Computed properties of Zr3TaSb2As2 (P-6m2)

Zr3TaSb2As2 was built from Zr3TiSb2As2 (P3m1) by rearranging the Ti and Zr atoms into a pattern of space group P3m1, then replacing Ti by Ta.

We optimised the atoms and lattice with plane-wave r2SCAN in VASP, keeping the symmetry. We then ran the hybrid HSE06 (VASP) on the result. For comparison we relaxed it with PBEsol (VASP) and the machine-learned potential SevenNet-0.

Computing times, on virtual CPUs of a shared Intel Xeon server
Method | k-points | One run
r2SCAN (VASP) | 9×9×1 | not given
r2SCAN (GPAW) | 9×9×1 | 24 min on 8 CPUs
PBEsol (VASP) | 9×9×1 | not given
rMS-RPBEl (VASP) | 9×9×1 | not given
HSE06 (VASP) | 8×8×1 | not given
SevenNet-0 | n/a | under 1 s on 1 CPU
One run is the wall time to compute the 16-atom cell from scratch, at fixed geometry with those k-points, plus any analysis of its bands, orbitals and charges, which differs between methods. HSE06 (VASP) takes its exact exchange from every second k-point along each axis.

A machine-learned potential finds that this structure, once disturbed, distorts and gains at least 13 meV per atom. HSE06 tends to make a metal's bands too wide and its moments too large, so a GGA is often nearer to measurement. The density of states is a broadened average over interpolated bands, and can be 20% or more from the value at the Fermi level itself.

The crystal is hexagonal, P-6m2 (No. 187), with a = 3.924 Å, c = 26.076 Å. Its sites are Zr 2g (0, 0, 0.3164), 2g (0, 0, 0.1694), 2i (2/3, 1/3, 0.4266); As 2h (1/3, 2/3, 0.1158), 2h (1/3, 2/3, 0.3716); Ta 2i (2/3, 1/3, 0.0686); Sb 2i (2/3, 1/3, 0.2432), 1a (0, 0, 0), 1b (0, 0, 1/2).

At 0 K, SevenNet-0 finds it unstable, with imaginary vibration in a supercell of 64 atoms (down to 68i cm⁻¹).

Property | r2SCAN | HSE06 | PBEsol | SevenNet-0
Formation energy (eV/atom) | −0.875 | n/a | −0.801 | −0.740
Volume per atom (Å³) | 21.73 | n/a | 21.12 | 21.77
Bulk modulus (GPa) | n/a | n/a | n/a | 99
Density of states within 0.4 eV of E_F (states/eV per atom) | 0.39 | 0.32 | 0.39 | n/a

It has no band gap in r2SCAN, and the states at the Fermi level are mainly Zr d and Ta d. It has none in HSE06 either.